Computed properties of PdAgC2 (P63/mmc)

This crystal was built from PdAgO2 (P63/mmc) by replacing O by C.

How was it computed?
We optimised the atoms and lattice with plane-wave r2SCAN in our DFT code, keeping the symmetry. For comparison we relaxed it with the hybrid HSE06 (our DFT code) and PBEsol (our DFT code).

Computing times, on virtual CPUs of a shared AMD EPYC server
Method | k-points | One run
r2SCAN (our DFT code) | 15×15×3 | 32 s on 1 CPU
r2SCAN (VASP) | 15×15×3 | not given
PBEsol (our DFT code) | 15×15×3 | 26 s on 1 CPU
r2SCAN+rVV10 (our DFT code) | 15×15×3 | 22 s on 1 CPU
MS1 (VASP) | 15×15×3 | not given
HSE06 (our DFT code) | 12×12×3 | 27 s on 6 CPUs
PBEsol+DMFT (w2dynamics) | 20×20×4 | not given
One run is the wall time to compute the 8-atom cell from scratch, at fixed geometry with those k-points, plus any analysis of its bands, orbitals and charges, which differs between methods. DMFT's k-points and times are for primitive cells, which can have fewer atoms, and one run covers its bands and all the iterations of its loop.

A machine-learned potential finds that this structure, once disturbed, distorts and gains at least 738 meV per atom. The formation energy's elemental references include diamond-cubic C. HSE06 tends to make a metal's bands too wide and its moments too large, so a GGA is often nearer to measurement. The density of states is a broadened average over interpolated bands, and can be 20% or more from the value at the Fermi level itself.

Where are the atoms?
The crystal is hexagonal (P63/mmc). Its primitive cell in extended XYZ format, in Å:
8
Lattice="2.9444 0 0 -1.4722 2.5499 0 0 0 13.5199" pbc="T T T"
C 0 1.7 1.289
C 1.472 0.85 12.231
C 1.472 0.85 8.049
C 0 1.7 5.471
Pd 0 0 0
Pd 0 0 6.76
Ag 0 1.7 3.38
Ag 1.472 0.85 10.14

What is known of its stability?
At 0 K, PBEsol finds no imaginary vibration at the zone centre, though the machine-learned potential MACE-MPA-0 finds it unstable, with imaginary vibration in a supercell of 32 atoms (down to 111i cm⁻¹). In r2SCAN it is unstable against its elements.

What does the calculation predict?
Formation energy (eV/atom): r2SCAN gives 1.688, HSE06 gives 1.889, PBEsol gives 1.664
Volume per atom (Å³): r2SCAN gives 12.69, HSE06 gives 12.50, PBEsol gives 12.32
Bulk modulus (GPa): HSE06 gives 161, PBEsol gives 167
Density of states at E_F (states/eV per atom): r2SCAN gives 0.48, HSE06 gives 0.34, PBEsol gives 0.50
Shear modulus (GPa): HSE06 gives 40, PBEsol gives 37

It has no band gap in r2SCAN. It has none in HSE06 either. The machine-learned potential MACE-MPA-0 disagrees on the bulk modulus, giving 95 GPa. Dynamical mean-field theory (PBEsol+DMFT in w2dynamics; U = 5.2 eV and J = 0.7 eV on Pd d) describes the paramagnet at 600 K. Such results depend on U and J. The paramagnet is a Fermi liquid. It has a mass enhancement of 1.0 and no large unscreened d moment.